Relaxed structures: Pd6Au5Ag

Films of Pd6Au5Ag with (001) faces were cut to different thicknesses. Each has the bulk's composition, and bare surfaces. Indices refer to the conventional cell of the ordered crystal (P2/m). On the tetragonal axes of the simpler crystal in which Ag and Au aren't told apart, (001) is of the type {101}. The in-plane lattice was held at the bulk's, and all atoms relaxed.

Pd6Au5Ag (P2/m), relaxed in PBEsol:
{"group": "P2/m", "cell": {"a": 4.86, "b": 5.623, "c": 6.882, "beta": 90.06}, "sites": [["Ag", "1d", 0.5, 0, 0], ["Au", "1e", 0.5, 0.5, 0], ["Au", "2m", 0.1667, 0, 0.668], ["Au", "2n", 0.1671, 0.5, 0.6678], ["Pd", "2i", 0, 0.25, 0], ["Pd", "4o", 0.3329, 0.2498, 0.3337]]}

The (001) surface of Pd6Au5Ag (P2/m), 6.9 Å film, relaxed in r2SCAN:
12
Lattice="5.6942 0 0 0 4.8973 0 0 0 17.5742" pbc="T T F"
Au 0 4.107 6.441
Au 2.847 4.106 6.439
Pd 1.424 1.641 6.486
Pd 4.27 1.641 6.486
Pd 1.426 0.001 8.787
Pd 4.269 0.001 8.787
Ag 0 2.449 8.787
Au 2.847 2.449 8.787
Au 0 0.791 11.133
Au 2.847 0.793 11.135
Pd 1.424 3.258 11.088
Pd 4.27 3.258 11.088

The (001) surface of Pd6Au5Ag (P2/m), 6.9 Å film, relaxed in PBEsol:
12
Lattice="5.6231 0 0 0 4.86 0 0 0 17.5742" pbc="T T F"
Pd 1.405 1.6 6.509
Pd 4.218 1.6 6.509
Au 0 4.046 6.46
Au 2.812 4.046 6.458
Pd 1.407 0.001 8.787
Pd 4.216 0.001 8.787
Ag 0 2.431 8.787
Au 2.812 2.431 8.787
Au 0 0.815 11.114
Au 2.812 0.816 11.117
Pd 1.405 3.261 11.066
Pd 4.218 3.261 11.066

The (001) surface of Pd6Au5Ag (P2/m), 13.7 Å film, relaxed in r2SCAN:
24
Lattice="5.6942 0 0 0 4.8973 0 0 0 24.4273" pbc="T T F"
Pd 1.427 1.7 6.444
Pd 4.267 1.7 6.444
Au 0 4.167 6.402
Au 2.847 4.16 6.397
Pd 1.426 0.032 8.736
Pd 4.268 0.032 8.736
Ag 0 2.483 8.736
Au 2.847 2.484 8.747
Au 0 0.83 11.049
Au 2.847 0.825 11.049
Pd 1.423 3.278 11.058
Pd 4.271 3.278 11.058
Pd 1.423 1.621 13.369
Pd 4.271 1.621 13.369
Au 0 4.07 13.378
Au 2.847 4.074 13.379
Ag 0 2.416 15.691
Au 2.847 2.415 15.681
Pd 1.426 4.867 15.691
Pd 4.268 4.867 15.691
Au 0 0.732 18.025
Au 2.847 0.74 18.031
Pd 1.427 3.2 17.984
Pd 4.267 3.2 17.984

The (001) surface of Pd6Au5Ag (P2/m), 13.7 Å film, relaxed in PBEsol:
24
Lattice="5.6231 0 0 0 4.86 0 0 0 24.4273" pbc="T T F"
Au 2.812 4.088 6.449
Pd 1.408 1.647 6.496
Pd 4.215 1.647 6.496
Au 0 4.094 6.455
Pd 1.407 0.016 8.768
Pd 4.216 0.016 8.768
Ag 0 2.448 8.768
Au 2.812 2.448 8.775
Au 0 0.819 11.06
Au 2.812 0.818 11.062
Pd 1.405 3.249 11.067
Pd 4.218 3.249 11.067
Pd 1.405 1.612 13.361
Pd 4.218 1.612 13.361
Au 0 4.042 13.367
Au 2.812 4.044 13.365
Ag 0 2.414 15.659
Au 2.812 2.413 15.652
Pd 1.407 4.846 15.659
Pd 4.216 4.846 15.659
Pd 1.408 3.215 17.932
Pd 4.215 3.215 17.932
Au 0 0.768 17.973
Au 2.812 0.774 17.978

The (001) surface of Pd6Au5Ag (P2/m), 20.6 Å film, relaxed in r2SCAN:
36
Lattice="5.6942 0 0 0 4.8973 0 0 0 31.2804" pbc="T T F"
Pd 1.426 1.678 6.408
Pd 4.268 1.678 6.408
Au 0 4.143 6.363
Au 2.847 4.138 6.362
Pd 1.425 0.015 8.7
Pd 4.269 0.015 8.7
Ag 0 2.469 8.698
Au 2.847 2.468 8.708
Au 0 0.822 11.008
Au 2.847 0.819 11.011
Pd 1.422 3.273 11.018
Pd 4.272 3.273 11.018
Pd 1.422 1.634 13.324
Pd 4.272 1.634 13.324
Au 0 4.084 13.338
Au 2.847 4.081 13.341
Pd 1.423 0.001 15.64
Pd 4.271 0.001 15.64
Ag 0 2.45 15.64
Au 2.847 2.45 15.64
Au 0 0.816 17.942
Au 2.847 0.818 17.94
Pd 1.422 3.265 17.957
Pd 4.272 3.265 17.957
Pd 1.422 1.627 20.262
Pd 4.272 1.627 20.262
Au 0 4.078 20.273
Au 2.847 4.08 20.269
Ag 0 2.431 22.582
Au 2.847 2.432 22.572
Pd 1.425 4.885 22.58
Pd 4.269 4.885 22.58
Au 0 0.756 24.917
Au 2.847 0.761 24.918
Pd 1.426 3.222 24.873
Pd 4.268 3.222 24.873

The (001) surface of Pd6Au5Ag (P2/m), 20.6 Å film, relaxed in PBEsol:
36
Lattice="5.6231 0 0 0 4.86 0 0 0 31.2804" pbc="T T F"
Au 0 4.102 6.44
Au 2.812 4.098 6.438
Pd 1.407 1.656 6.485
Pd 4.216 1.656 6.485
Pd 1.407 0.024 8.757
Pd 4.217 0.024 8.757
Ag 0 2.459 8.756
Au 2.812 2.459 8.764
Au 0 0.828 11.045
Au 2.812 0.826 11.049
Pd 1.404 3.26 11.054
Pd 4.219 3.26 11.054
Pd 1.405 1.628 13.343
Pd 4.219 1.628 13.343
Au 0 4.058 13.356
Au 2.812 4.056 13.357
Pd 1.405 0.001 15.64
Pd 4.218 0.001 15.64
Ag 0 2.431 15.64
Au 2.812 2.431 15.64
Au 0 0.804 17.925
Au 2.812 0.806 17.923
Pd 1.405 3.235 17.937
Pd 4.219 3.235 17.937
Pd 1.404 1.602 20.226
Pd 4.219 1.602 20.226
Au 0 4.035 20.235
Au 2.812 4.036 20.231
Ag 0 2.404 22.524
Au 2.812 2.404 22.516
Pd 1.407 4.838 22.524
Pd 4.217 4.838 22.524
Au 0 0.76 24.84
Au 2.812 0.764 24.842
Pd 1.407 3.206 24.796
Pd 4.216 3.206 24.796
